Tetragonal NbW6Mo from first principles

The starting structure is a calculated one from the Open Quantum Materials Database.

How was it computed?
We optimised the atoms and lattice with plane-wave PBEsol in GPAW, keeping the symmetry. For comparison we relaxed it with the machine-learned potential SevenNet-l3i5.

Computing times, on virtual CPUs of a shared Intel Xeon server
Method | k-points | One run
PBEsol (GPAW) | 8×8×6 | 2 min on 8 CPUs
mBEEF (VASP) | 8×8×6 | not given
r2SCAN (VASP) | 8×8×6 | not given
SevenNet-l3i5 | n/a | under 1 s on 1 CPU
One run is the wall time to compute the 8-atom cell from scratch, at fixed geometry with those k-points, plus any analysis of its bands, orbitals and charges, which differs between methods.

The density of states is a broadened average over interpolated bands, and can be 20% or more from the value at the Fermi level itself.

What does the calculation predict?
Formation energy (eV/atom): PBEsol gives −0.045, SevenNet-l3i5 gives −0.016
Volume per atom (Å³): PBEsol gives 15.82, SevenNet-l3i5 gives 16.42
Bulk modulus (GPa): SevenNet-l3i5 gives 272
Density of states at E_F (states/eV per atom): PBEsol gives 0.39

It has no band gap in PBEsol.

What is known of its stability?
At 0 K, SevenNet-l3i5 finds no imaginary vibration in a supercell of 64 atoms.

Where are the atoms?
Tetragonal, P4/mmm (No. 123), with a = 4.469 Å, c = 6.338 Å
Nb 1a (0, 0, 0)
Mo 1d (1/2, 1/2, 1/2)
W 1b (0, 0, 1/2), 1c (1/2, 1/2, 0), 4i (0, 1/2, 0.252)